Computed properties of In2Ga4AsP3Sb2 (C2)

In2Ga4AsP3Sb2 was derived from InAl2P2Sb (Imm2; itself made from AlP by substitution) by replacing 25% of the P by As in an ordered pattern, then replacing Al by Ga.

r2SCAN: meta-GGA DFT (our DFT code), gave the structure
HSE06: hybrid DFT (our DFT code), relaxed for itself
PBEsol: plane-wave DFT (our DFT code), relaxed for itself

Computing times, on virtual CPUs of a shared AMD EPYC server
Method | k-points | One run
r2SCAN (our DFT code) | 4×4×4 | 2 min on 1 CPU
r2SCAN (VASP) | 4×4×4 | not given
PBEsol (our DFT code) | 4×4×4 | 71 s on 1 CPU
r2SCAN+D4 (VASP) | 4×4×4 | not given
LMBJ (VASP) | 4×4×4 | not given
revPBE0 (VASP) | 3×3×3 | not given
HSE06 (our DFT code) | 3×3×3 | 1.9 min on 2 CPUs
One run is the wall time to compute the 12-atom cell from scratch, at fixed geometry with those k-points, plus any analysis of its bands, orbitals and charges, which differs between methods. Semilocal runs correct the energies, forces and stresses of HSE06 (our DFT code) for a coarse k-mesh, and a single run's time leaves them out.

Spin-orbit coupling is left out of the properties listed below, though the crystal holds Sb. The formation energy's elemental references include orthorhombic P. The HSE06 k-mesh is coarse, which can put its gap about 0.05 eV off.

The crystal is monoclinic (C2). Its primitive cell in fractional coordinates:
a, b, c = 5.841, 5.841, 9.315 Å; α, β, γ = 90.13°, 108.27°, 89.57°
Ga 0.9987 0.9949 0.9885
Ga 0.4898 0.5051 0.9885
Ga 0.8489 0.4971 0.6974
Ga 0.3485 0.0029 0.6974
As 0.8195 0.25 0.1391
P 0.3184 0.75 0.1369
P 0.1725 0.25 0.845
P 0.6716 0.75 0.8431
In 0.651 0.9935 0.3124
In 0.1615 0.5065 0.3124
Sb 0.5093 0.25 0.5185
Sb 0.0104 0.75 0.5207

At 0 K, r2SCAN finds no imaginary vibration at the zone centre.

Method | Band gap (eV) | Formation energy (eV/atom) | Volume per atom (Å³) | Bulk modulus (GPa)
r2SCAN | 0.39 | −0.312 | 25.15 | n/a
HSE06 | 0.71 | −0.307 | 25.21 | n/a
PBEsol | 0.00 | −0.184 | 24.90 | 62

In r2SCAN the gap is direct; the conduction edge is mainly Ga s and P s. revPBE0 typically makes a semiconductor's gap 0.6 eV too wide. The hybrid revPBE0 in the program VASP disagrees on the band gap, giving 1.33 eV.